Relaxed structures: Ir3AgCu4

Biaxial strain was applied to Ir3AgCu4 in the (001) plane. Positive strain is tensile. Indices refer to the conventional cell of the ordered crystal (Cm). The atoms and the rest of the lattice relaxed, so that the only stress is the imposed one.

Ir3AgCu4 (Cm), -1% biaxial strain in the (001) plane, relaxed in r2SCAN:
{"group": "Cm", "cell": {"a": 18.069, "b": 2.66, "c": 4.567, "beta": 103.55}, "sites": [["Ag", "2a", 0.188, 0, 0.8307], ["Cu", "2a", 0.0612, 0, 0.4113], ["Cu", "2a", 0.1873, 0.5, 0.3301], ["Cu", "2a", 0.3132, 0, 0.643], ["Cu", "2a", 0.4376, 0.5, 0.6075], ["Ir", "2a", 0.0587, 0.5, 0.9116], ["Ir", "2a", 0.3177, 0.5, 0.1593], ["Ir", "2a", 0.4363, 0, 0.1066]]}

Ir3AgCu4 (Cm), -1% biaxial strain in the (001) plane, relaxed in PBEsol:
{"group": "Cm", "cell": {"a": 17.943, "b": 2.649, "c": 4.545, "beta": 103.55}, "sites": [["Ag", "2a", 0.312, 0.5, 0.1664], ["Cu", "2a", 0.0627, 0, 0.3922], ["Cu", "2a", 0.1868, 0.5, 0.3568], ["Cu", "2a", 0.3128, 0, 0.6669], ["Cu", "2a", 0.4383, 0.5, 0.5915], ["Ir", "2a", 0.0634, 0.5, 0.892], ["Ir", "2a", 0.1828, 0, 0.842], ["Ir", "2a", 0.4413, 0, 0.0921]]}

Ir3AgCu4 (Cm), -0.5% biaxial strain in the (001) plane, relaxed in r2SCAN:
{"group": "Cm", "cell": {"a": 18.16, "b": 2.674, "c": 4.545, "beta": 103.79}, "sites": [["Ag", "2a", 0.3122, 0.5, 0.1677], ["Cu", "2a", 0.0623, 0, 0.3919], ["Cu", "2a", 0.1872, 0.5, 0.3595], ["Cu", "2a", 0.3122, 0, 0.6685], ["Cu", "2a", 0.439, 0.5, 0.5879], ["Ir", "2a", 0.0637, 0.5, 0.8934], ["Ir", "2a", 0.182, 0, 0.8437], ["Ir", "2a", 0.4414, 0, 0.0873]]}

Ir3AgCu4 (Cm), -0.5% biaxial strain in the (001) plane, relaxed in PBEsol:
{"group": "Cm", "cell": {"a": 18.033, "b": 2.663, "c": 4.524, "beta": 103.8}, "sites": [["Ag", "2a", 0.1877, 0, 0.8353], ["Cu", "2a", 0.0615, 0, 0.409], ["Cu", "2a", 0.1877, 0.5, 0.3346], ["Cu", "2a", 0.3128, 0, 0.6408], ["Cu", "2a", 0.4374, 0.5, 0.6084], ["Ir", "2a", 0.0586, 0.5, 0.9087], ["Ir", "2a", 0.3176, 0.5, 0.1552], ["Ir", "2a", 0.4366, 0, 0.1081]]}

Ir3AgCu4 (Cm), +0.5% biaxial strain in the (001) plane, relaxed in r2SCAN:
{"group": "Cm", "cell": {"a": 18.321, "b": 2.701, "c": 4.504, "beta": 104.09}, "sites": [["Ag", "2a", 0.1874, 0, 0.539], ["Cu", "2a", 0.0605, 0, 0.7072], ["Cu", "2a", 0.1888, 0.5, 0.0429], ["Cu", "2a", 0.312, 0, 0.989], ["Cu", "2a", 0.4379, 0.5, 0.267], ["Ir", "2a", 0.0585, 0.5, 0.2018], ["Ir", "2a", 0.3188, 0.5, 0.4871], ["Ir", "2a", 0.4361, 0, 0.7661]]}

Ir3AgCu4 (Cm), +0.5% biaxial strain in the (001) plane, relaxed in PBEsol:
{"group": "Cm", "cell": {"a": 18.198, "b": 2.69, "c": 4.483, "beta": 104.15}, "sites": [["Ag", "2a", 0.1874, 0, 0.5357], ["Cu", "2a", 0.0612, 0, 0.7127], ["Cu", "2a", 0.1885, 0.5, 0.0392], ["Cu", "2a", 0.3122, 0, 0.9886], ["Cu", "2a", 0.4375, 0.5, 0.2652], ["Ir", "2a", 0.0585, 0.5, 0.207], ["Ir", "2a", 0.3183, 0.5, 0.487], ["Ir", "2a", 0.4366, 0, 0.7646]]}

Ir3AgCu4 (Cm), +1% biaxial strain in the (001) plane, relaxed in r2SCAN:
{"group": "Cm", "cell": {"a": 18.342, "b": 2.714, "c": 4.485, "beta": 103.55}, "sites": [["Ag", "2a", 0.1872, 0, 0.5367], ["Cu", "2a", 0.0601, 0, 0.7055], ["Cu", "2a", 0.1893, 0.5, 0.0418], ["Cu", "2a", 0.3117, 0, 0.9913], ["Cu", "2a", 0.4381, 0.5, 0.267], ["Ir", "2a", 0.0585, 0.5, 0.2003], ["Ir", "2a", 0.3191, 0.5, 0.4909], ["Ir", "2a", 0.4361, 0, 0.7664]]}

Ir3AgCu4 (Cm), +1% biaxial strain in the (001) plane, relaxed in PBEsol:
{"group": "Cm", "cell": {"a": 18.219, "b": 2.703, "c": 4.464, "beta": 103.61}, "sites": [["Ag", "2a", 0.1872, 0, 0.5333], ["Cu", "2a", 0.0609, 0, 0.7116], ["Cu", "2a", 0.1889, 0.5, 0.038], ["Cu", "2a", 0.3119, 0, 0.9909], ["Cu", "2a", 0.4376, 0.5, 0.2649], ["Ir", "2a", 0.0584, 0.5, 0.2059], ["Ir", "2a", 0.3187, 0.5, 0.4907], ["Ir", "2a", 0.4365, 0, 0.7646]]}

Ir3AgCu4 (Cm), +1% biaxial strain in the (001) plane, other dimensions held, relaxed in r2SCAN:
{"group": "Cm", "cell": {"a": 18.434, "b": 2.714, "c": 4.527, "beta": 104.2}, "sites": [["Ag", "2a", 0.3126, 0.5, 0.1647], ["Cu", "2a", 0.0619, 0, 0.3915], ["Cu", "2a", 0.1879, 0.5, 0.3657], ["Cu", "2a", 0.3111, 0, 0.6665], ["Cu", "2a", 0.44, 0.5, 0.5845], ["Ir", "2a", 0.064, 0.5, 0.8947], ["Ir", "2a", 0.1809, 0, 0.8501], ["Ir", "2a", 0.4416, 0, 0.0824]]}

Ir3AgCu4 (Cm), +1% biaxial strain in the (001) plane, other dimensions held, relaxed in PBEsol:
{"group": "Cm", "cell": {"a": 18.305, "b": 2.703, "c": 4.505, "beta": 104.2}, "sites": [["Ag", "2a", 0.3126, 0.5, 0.1611], ["Cu", "2a", 0.0623, 0, 0.391], ["Cu", "2a", 0.1877, 0.5, 0.365], ["Cu", "2a", 0.3115, 0, 0.6631], ["Cu", "2a", 0.4392, 0.5, 0.5885], ["Ir", "2a", 0.0637, 0.5, 0.8927], ["Ir", "2a", 0.1814, 0, 0.8509], ["Ir", "2a", 0.4417, 0, 0.0877]]}
